Crystal record: La3Cd4 (Immm)

This crystal was modelled from La3Ga4 (Immm) by replacing Ga by Cd.

Method
The geometry is from r2SCAN (500 eV cutoff) under symmetry constraints. Values from the hybrid HSE06, PBEsol and the machine-learned potential MACE-MPA-0 follow a separate relaxation.

Computing times, on virtual CPUs of a shared AMD EPYC server
Method | k-points | One run
r2SCAN | 9×9×9 | 2.9 min on 1 CPU
PBEsol | 9×9×9 | 1.9 min on 1 CPU
r2SCAN+rVV10+SOC | 9×9×9 | 2.4 min on 4 CPUs
HSE06 | 7×7×7 | 50 s on 12 CPUs
MACE-MPA-0 | n/a | under 1 s on 1 CPU
One run is the wall time to compute the 7-atom cell from scratch, at fixed geometry with those k-points, plus any analysis of its bands, orbitals and charges, which differs between methods.

The cell's proportions changed by 52% as it relaxed. HSE06 tends to make a metal's bands too wide and its moments too large, so a GGA is often nearer to measurement. The density of states is a broadened average over interpolated bands, and can be 20% or more from the value at the Fermi level itself.

Properties
Property | Method and value
Formation energy (eV/atom) | r2SCAN gives −0.359, HSE06 gives −0.363, PBEsol gives −0.320, MACE-MPA-0 gives −0.324
Volume per atom (Å³) | r2SCAN gives 28.56, HSE06 gives 29.29, PBEsol gives 26.84, MACE-MPA-0 gives 29.20
Bulk modulus (GPa) | MACE-MPA-0 gives 35
Density of states at E_F (states/eV per atom) | r2SCAN gives 0.92, HSE06 gives 0.76, PBEsol gives 0.89

It has no band gap in r2SCAN, and the states at the Fermi level are mainly La d. It has none in HSE06 either.

Stability
At 0 K, MACE-MPA-0 finds no imaginary vibration in a supercell of 56 atoms.

Structure
data_La3Cd4
_symmetry_space_group_name_H-M 'Immm'
_symmetry_Int_Tables_number 71
_cell_length_a 3.616
_cell_length_b 5.061
_cell_length_c 21.845
_cell_angle_alpha 90
_cell_angle_beta 90
_cell_angle_gamma 90
loop_
_atom_site_label
_atom_site_fract_x
_atom_site_fract_y
_atom_site_fract_z
Cd1 0 0 0.4335
Cd2 0.5 0 0.1393
La1 0 0 0
La2 0 0.5 0.1967